Relaxed structures: LiF

One point defect at a time was put into LiF: Li vacancy; F vacancy. The perfect cell has 32 atoms. Its lattice was held, and the atoms relaxed.

A neutral Li vacancy in LiF (Fm-3m), 32-atom cell, spin-polarized, relaxed in PBE (VASP):
{"group": "Im-3m", "cell": {"a": 8.12}, "sites": [["F", "8c", 0.25, 0.25, 0.25], ["F", "12d", 0, 0.25, 0.5], ["F", "12e", 0, 0, 0.2618], ["Li", "6b", 0, 0, 0.5], ["Li", "24h", 0, 0.2447, 0.2447]]}

A neutral F vacancy in LiF (Fm-3m), 32-atom cell, spin-polarized, relaxed in PBE (VASP):
{"group": "Im-3m", "cell": {"a": 8.12}, "sites": [["F", "6b", 0, 0, 0.5], ["F", "24h", 0, 0.2506, 0.2506], ["Li", "8c", 0.25, 0.25, 0.25], ["Li", "12d", 0, 0.25, 0.5], ["Li", "12e", 0, 0, 0.2545]]}
